Relaxed structures: FeVN2Br2

In FeVN2Br2, every Fe atom was replaced by Mn or Ni. Each began in the structure of FeVN2Br2, and the atoms and the lattice relaxed within its symmetry.

NiVN2Br2 (P-6m2), held on the lattice of FeVN2Br2, spin-polarized, relaxed in rev-vdW-DF2 (VASP):
{"group": "P-6m2", "cell": {"a": 3.255, "c": 10.892}, "sites": [["Br", "2g", 0, 0, 0.1532], ["N", "2h", "1/3", "2/3", 0.432], ["Ni", "1c", "1/3", "2/3", 0], ["V", "1b", 0, 0, 0.5]]}
